Crystal record: RuNbO4 (P-421m)

The starting structure is that of RuO2 (P4_2/mnm), with 1/2 of the Ru replaced by Nb in one ordered arrangement.

We optimised the atoms and lattice with plane-wave r2SCAN in our DFT code, keeping the symmetry. For comparison we relaxed it with the hybrid HSE06 (our DFT code), PBEsol (our DFT code) and the machine-learned potential MACE-MPA-0.

Computing times, on virtual CPUs of a shared AMD EPYC server
Method | k-points | One run
r2SCAN (our DFT code) | 7×7×6 | 50 s on 1 CPU
r2SCAN (VASP) | 7×7×6 | not given
PBEsol (our DFT code) | 7×7×6 | 30 s on 1 CPU
r2SCAN+D3(BJ) (our DFT code) | 7×7×6 | 31 s on 1 CPU
HSE06 (our DFT code) | 7×7×6 | 67 s on 6 CPUs
MACE-MPA-0 | n/a | under 1 s on 1 CPU
PBEsol+DMFT (w2dynamics) | 8×8×6 | not given
One run is the wall time to compute the 12-atom cell from scratch, at fixed geometry with those k-points, plus any analysis of its bands, orbitals and charges, which differs between methods. DMFT's k-points and times are for primitive cells, which can have fewer atoms, and one run covers its bands and all the iterations of its loop.

HSE06 tends to make a metal's bands too wide and its moments too large, so a GGA is often nearer to measurement. The density of states is a broadened average over interpolated bands, and can be 20% or more from the value at the Fermi level itself.

data_RuNbO4
_symmetry_space_group_name_H-M 'P-421m'
_symmetry_Int_Tables_number 113
_cell_length_a 4.789
_cell_length_b 4.789
_cell_length_c 5.791
_cell_angle_alpha 90
_cell_angle_beta 90
_cell_angle_gamma 90
loop_
_atom_site_label
_atom_site_fract_x
_atom_site_fract_y
_atom_site_fract_z
O1 0.2857 0.2143 0.1295
O2 0.2989 0.2011 0.6247
Nb1 0.5 0 0.3556
Ru1 0 0.5 0.108

At 0 K, PBEsol finds no imaginary vibration at the zone centre, though HSE06 finds it unstable, with imaginary vibration at the zone centre (down to 1060i cm⁻¹).

Property | r2SCAN | HSE06 | PBEsol | MACE-MPA-0
Formation energy (eV/atom) | −2.118 | −1.958 | −1.988 | −1.964
Volume per atom (Å³) | 11.07 | 10.92 | 10.93 | 11.54
Bulk modulus (GPa) | n/a | n/a | 272 | 232
Density of states within 0.4 eV of E_F (states/eV per atom) | 0.35 | 0.26 | 0.35 | n/a
Shear modulus (GPa) | n/a | n/a | 110 | 74
Debye temperature from elasticity (K) | n/a | n/a | 616 | 514
Highest phonon at Γ (cm⁻¹) | n/a | 832 | 812 | 726

It has no band gap in r2SCAN, and the states at the Fermi level are mainly Ru d and O p. It has none in HSE06 either. Dynamical mean-field theory (PBEsol+DMFT in w2dynamics; U = 3.1 eV and J = 0.48 eV on Nb d; U = 4.8 eV and J = 0.62 eV on Ru d; a static U of 8 eV on O p) describes the paramagnet at 600 K. Such results depend on U and J, and some true Mott insulators stay metals. The paramagnet is a metal whose quasiparticles are damped, so its mass enhancement is rough. It has a mass enhancement of 2.1 and no large unscreened d moment.